Relaxed structures: ZrMoN2

The Zr and Mo atoms of ZrMoN2 were arranged in different patterns on the sites that they share. All patterns used one cell of 12 atoms with 6 of these sites, and the atoms and the lattice relaxed.

ZrMoN2 (P-3m1), P-3m1 order with 25% unlike pairs, relaxed in r2SCAN (VASP):
{"group": "P-3m1", "cell": {"a": 2.97, "c": 5.818}, "sites": [["Mo", "1b", 0, 0, 0.5], ["N", "2d", "1/3", "2/3", 0.2622], ["Zr", "1a", 0, 0, 0]]}

ZrMoN2 (P-3m1), P-3m1 order with 8% unlike pairs, unstable to distortion according to a learned potential, relaxed in r2SCAN (VASP):
{"group": "P-3m1", "cell": {"a": 3.008, "c": 17.156}, "sites": [["Mo", "1a", 0, 0, 0], ["Mo", "2c", 0, 0, 0.1601], ["N", "2d", "1/3", "2/3", 0.0795], ["N", "2d", "1/3", "2/3", 0.4145], ["N", "2d", "1/3", "2/3", 0.7596], ["Zr", "1b", 0, 0, 0.5], ["Zr", "2c", 0, 0, 0.328]]}

ZrMoN2 (P-3m1), P-3m1 order with 8% unlike pairs, unstable to distortion according to a learned potential, relaxed in PBEsol (VASP):
{"group": "P-3m1", "cell": {"a": 2.973, "c": 17.148}, "sites": [["Mo", "1a", 0, 0, 0], ["Mo", "2c", 0, 0, 0.1601], ["N", "2d", "1/3", "2/3", 0.0792], ["N", "2d", "1/3", "2/3", 0.4142], ["N", "2d", "1/3", "2/3", 0.7612], ["Zr", "1b", 0, 0, 0.5], ["Zr", "2c", 0, 0, 0.3281]]}
